Relaxed structures: ZrTaIr2Si2

In ZrTaIr2Si2, one Si atom in 8 (9-fold site) was replaced by Al or Ge. All runs used one cell of 24 atoms, in which the atoms and the lattice relaxed.

ZrTaIr2Si2 (P21/m), relaxed in r2SCAN:
{"group": "P2_1/m", "cell": {"a": 6.482, "b": 3.872, "c": 7.324, "beta": 90.37}, "sites": [["Ir", "2e", 0.1487, 0.75, 0.9352], ["Ir", "2e", 0.353, 0.25, 0.4366], ["Si", "2e", 0.2348, 0.25, 0.1176], ["Si", "2e", 0.2801, 0.75, 0.6251], ["Ta", "2e", 0.4798, 0.25, 0.8267], ["Zr", "2e", 0.0218, 0.75, 0.3181]]}

ZrTaIr2Si2 (P21/m), relaxed in PBEsol:
{"group": "P2_1/m", "cell": {"a": 6.442, "b": 3.86, "c": 7.301, "beta": 90.34}, "sites": [["Ir", "2e", 0.1493, 0.75, 0.9367], ["Ir", "2e", 0.3532, 0.25, 0.4373], ["Si", "2e", 0.2347, 0.25, 0.1188], ["Si", "2e", 0.2781, 0.75, 0.6255], ["Ta", "2e", 0.479, 0.25, 0.826], ["Zr", "2e", 0.0221, 0.75, 0.319]]}

ZrTaIr2Si2 (P21/m), relaxed in HSE06:
{"group": "P2_1/m", "cell": {"a": 6.469, "b": 3.863, "c": 7.294, "beta": 90.34}, "sites": [["Ir", "2e", 0.1479, 0.75, 0.9354], ["Ir", "2e", 0.354, 0.25, 0.4368], ["Si", "2e", 0.2343, 0.25, 0.1177], ["Si", "2e", 0.2793, 0.75, 0.6242], ["Ta", "2e", 0.4805, 0.25, 0.8266], ["Zr", "2e", 0.0212, 0.75, 0.3174]]}

ZrTaIr2Si2 (P21/m), relaxed in HSEsol:
{"group": "P2_1/m", "cell": {"a": 6.431, "b": 3.843, "c": 7.256, "beta": 90.34}, "sites": [["Ir", "2e", 0.1479, 0.75, 0.9357], ["Ir", "2e", 0.3542, 0.25, 0.437], ["Si", "2e", 0.2343, 0.25, 0.1179], ["Si", "2e", 0.279, 0.75, 0.6243], ["Ta", "2e", 0.4805, 0.25, 0.8263], ["Zr", "2e", 0.0212, 0.75, 0.3175]]}

Al substituting for Si (9-fold site) in ZrTaIr2Si2 (P21/m), 1 in 8, relaxed in r2SCAN:
24
Lattice="-6.4923 3.8906 -0.0195 6.4923 3.8906 0.0195 -0.0223 -3.8906 -7.3344" pbc="T T T"
Ir 0.94 -1 -6.831
Ir 0.94 2.945 -6.831
Si -1.536 -0.972 -6.48
Si -1.536 2.917 -6.48
Ta -3.392 0.973 -6.073
Ta 3.118 0.973 -6.029
Zr -0.154 0.973 -5.02
Zr -0.147 4.863 -5.006
Si 1.819 -0.965 -4.577
Si 1.819 2.91 -4.577
Ir -2.29 2.926 -4.138
Ir 4.203 2.91 -4.119
Ir -4.21 0.973 -3.267
Ir 2.279 0.973 -3.192
Si -1.85 0.973 -2.754
Si -1.831 4.863 -2.751
Zr 0.125 -0.937 -2.331
Zr 0.125 2.882 -2.331
Ta -3.114 2.932 -1.283
Ta 3.378 2.904 -1.264
Al 1.498 4.863 -0.869
Si 1.525 0.973 -0.843
Ir -0.974 0.973 -0.481
Ir -1.002 4.863 -0.483

Al substituting for Si (9-fold site) in ZrTaIr2Si2 (P21/m), 1 in 8, relaxed in PBEsol:
24
Lattice="-6.4481 3.88 -0.0185 6.4481 3.88 0.0185 -0.0211 -3.88 -7.311" pbc="T T T"
Ir 0.94 -0.997 -6.821
Ir 0.94 2.937 -6.821
Si -1.522 -0.971 -6.449
Si -1.522 2.911 -6.449
Ta -3.374 0.97 -6.049
Ta 3.091 0.97 -6.003
Zr -0.155 0.97 -4.997
Zr -0.145 4.85 -4.983
Si 1.793 -0.962 -4.564
Si 1.793 2.902 -4.564
Ir -2.276 2.917 -4.12
Ir 4.172 2.903 -4.101
Ir -4.178 0.97 -3.259
Ir 2.267 0.97 -3.188
Si -1.826 0.97 -2.742
Si -1.799 4.85 -2.744
Zr 0.126 -0.938 -2.331
Zr 0.126 2.878 -2.331
Ta -3.087 2.932 -1.285
Ta 3.361 2.888 -1.266
Si 1.508 0.97 -0.853
Al 1.49 4.85 -0.877
Ir -0.975 0.97 -0.47
Ir -1.001 4.85 -0.466

Al substituting for Si (9-fold site) in ZrTaIr2Si2 (P21/m), 1 in 8, relaxed in HSE06:
24
Lattice="-6.478 3.8808 -0.0162 6.478 3.8808 0.0162 -0.0186 -3.8808 -7.3042" pbc="T T T"
Ir 0.936 -0.993 -6.805
Ir 0.936 2.933 -6.805
Si -1.524 -0.965 -6.452
Si -1.524 2.906 -6.452
Ta -3.372 0.97 -6.041
Ta 3.113 0.97 -6.017
Zr -0.148 0.97 -4.999
Zr -0.139 4.851 -4.996
Si 1.815 -0.959 -4.554
Si 1.815 2.899 -4.554
Ir -2.287 2.929 -4.118
Ir 4.191 2.893 -4.102
Ir -4.193 0.97 -3.263
Ir 2.281 0.97 -3.177
Si -1.832 0.97 -2.759
Si -1.83 4.851 -2.733
Zr 0.122 -0.906 -2.314
Zr 0.122 2.846 -2.314
Ta -3.113 2.908 -1.275
Ta 3.365 2.913 -1.259
Al 1.478 4.851 -0.883
Si 1.528 0.97 -0.828
Ir -0.965 0.97 -0.465
Ir -0.997 4.851 -0.485

Al substituting for Si (9-fold site) in ZrTaIr2Si2 (P21/m), 1 in 8, relaxed in HSEsol:
24
Lattice="-6.4416 3.8588 -0.0156 6.4416 3.8588 0.0156 -0.018 -3.8588 -7.2676" pbc="T T T"
Ir 0.932 -0.987 -6.774
Ir 0.932 2.917 -6.774
Si -1.516 -0.961 -6.417
Si -1.516 2.89 -6.417
Ta -3.354 0.965 -6.009
Ta 3.096 0.965 -5.982
Zr -0.148 0.965 -4.972
Zr -0.139 4.824 -4.967
Si 1.801 -0.954 -4.533
Si 1.801 2.884 -4.533
Ir -2.277 2.91 -4.096
Ir 4.165 2.878 -4.081
Ir -4.167 0.965 -3.245
Ir 2.271 0.965 -3.163
Si -1.82 0.965 -2.741
Si -1.813 4.824 -2.72
Zr 0.122 -0.906 -2.305
Zr 0.122 2.836 -2.305
Ta -3.095 2.896 -1.272
Ta 3.347 2.892 -1.256
Al 1.474 4.824 -0.878
Si 1.517 0.965 -0.828
Ir -0.961 0.965 -0.462
Ir -0.991 4.824 -0.478

Ge substituting for Si (9-fold site) in ZrTaIr2Si2 (P21/m), 1 in 8, relaxed in r2SCAN:
24
Lattice="-6.4872 3.8866 -0.0144 6.4872 3.8866 0.0144 -0.0164 -3.8866 -7.3389" pbc="T T T"
Ir 0.934 -1.001 -6.833
Ir 0.934 2.944 -6.833
Si -1.542 -0.974 -6.476
Si -1.542 2.917 -6.476
Ta -3.393 0.972 -6.087
Ta 3.112 0.972 -6.028
Zr -0.165 0.972 -5.001
Zr -0.146 4.858 -5.005
Si 1.807 -0.961 -4.582
Si 1.807 2.904 -4.582
Ir -2.297 2.918 -4.139
Ir 4.19 2.911 -4.125
Ir -4.195 0.972 -3.286
Ir 2.286 0.972 -3.2
Si -1.801 4.858 -2.774
Si -1.839 0.972 -2.746
Zr 0.132 -0.974 -2.329
Zr 0.132 2.917 -2.329
Ta 3.384 2.858 -1.271
Ta -3.103 2.972 -1.286
Si 1.503 0.972 -0.859
Ge 1.576 4.858 -0.874
Ir -0.981 0.972 -0.483
Ir -0.99 4.858 -0.464

Ge substituting for Si (9-fold site) in ZrTaIr2Si2 (P21/m), 1 in 8, relaxed in PBEsol:
24
Lattice="-6.4457 3.873 -0.0119 6.4457 3.873 0.0119 -0.0135 -3.873 -7.3175" pbc="T T T"
Ir 0.935 -0.995 -6.825
Ir 0.935 2.932 -6.825
Si -1.529 -0.971 -6.447
Si -1.529 2.907 -6.447
Ta -3.375 0.968 -6.061
Ta 3.089 0.968 -6.008
Zr -0.164 0.968 -4.98
Zr -0.145 4.841 -4.985
Si 1.783 -0.957 -4.571
Si 1.783 2.894 -4.571
Ir -2.282 2.908 -4.121
Ir 4.164 2.901 -4.109
Ir -4.164 0.968 -3.277
Ir 2.274 0.968 -3.195
Si -1.777 4.841 -2.76
Si -1.812 0.968 -2.735
Zr 0.135 -0.969 -2.329
Zr 0.135 2.906 -2.329
Ta 3.367 2.853 -1.275
Ta -3.078 2.956 -1.286
Si 1.494 0.968 -0.865
Ge 1.564 4.841 -0.881
Ir -0.977 0.968 -0.47
Ir -0.986 4.841 -0.453

Ge substituting for Si (9-fold site) in ZrTaIr2Si2 (P21/m), 1 in 8, relaxed in HSE06:
24
Lattice="-6.4751 3.8769 -0.012 6.4751 3.8769 0.012 -0.0138 -3.8769 -7.3092" pbc="T T T"
Ir 0.928 -0.999 -6.807
Ir 0.928 2.938 -6.807
Si -1.535 -0.972 -6.448
Si -1.535 2.911 -6.448
Ta -3.382 0.969 -6.062
Ta 3.115 0.969 -6.004
Zr -0.16 0.969 -4.988
Zr -0.14 4.846 -4.989
Si 1.801 -0.959 -4.557
Si 1.801 2.897 -4.557
Ir -2.298 2.908 -4.119
Ir 4.177 2.907 -4.107
Ir -4.181 0.969 -3.27
Ir 2.29 0.969 -3.193
Si -1.789 4.846 -2.771
Si -1.832 0.969 -2.739
Zr 0.129 -0.98 -2.314
Zr 0.129 2.919 -2.314
Ta 3.373 2.851 -1.268
Ta -3.102 2.964 -1.28
Si 1.496 0.969 -0.861
Ge 1.572 4.846 -0.867
Ir -0.972 0.969 -0.484
Ir -0.98 4.846 -0.457
